Relaxed structures: LaTaO4

In LaTaO4, every La atom was replaced by Sc, Y or Lu. Each began in the structure of LaTaO4, and the atoms and the lattice relaxed within its symmetry.

ScTaO4 (C2/c), relaxed in r2SCAN:
{"group": "C2/c", "cell": {"a": 6.764, "b": 10.605, "c": 4.931, "beta": 131.72}, "sites": [["O", "8f", 0.1757, 0.2876, 0.1699], ["O", "8f", 0.2487, 0.4665, 0.7367], ["Sc", "4e", 0, 0.1338, 0.75], ["Ta", "4e", 0, 0.3953, 0.25]]}

LuTaO4 (C2/c), relaxed in r2SCAN:
{"group": "C2/c", "cell": {"a": 6.918, "b": 10.831, "c": 5.025, "beta": 131.04}, "sites": [["Lu", "4e", 0, 0.1314, 0.75], ["O", "8f", 0.1611, 0.2887, 0.1608], ["O", "8f", 0.2461, 0.4684, 0.7173], ["Ta", "4e", 0, 0.3967, 0.25]]}

LuTaO4 (C2/c), held on the lattice of LaTaO4, relaxed in r2SCAN:
{"group": "C2/c", "cell": {"a": 7.25, "b": 11.478, "c": 5.153, "beta": 129.33}, "sites": [["Lu", "4e", 0, 0.1314, 0.75], ["O", "8f", 0.1574, 0.2993, 0.1566], ["O", "8f", 0.2416, 0.4629, 0.7028], ["Ta", "4e", 0, 0.3989, 0.25]]}

LuTaO4 (C2/c), held on the lattice of LaTaO4, relaxed in PBEsol:
{"group": "C2/c", "cell": {"a": 7.177, "b": 11.375, "c": 5.12, "beta": 129.04}, "sites": [["Lu", "4e", 0, 0.1344, 0.75], ["O", "8f", 0.156, 0.2981, 0.1545], ["O", "8f", 0.2394, 0.4642, 0.7093], ["Ta", "4e", 0, 0.4015, 0.25]]}
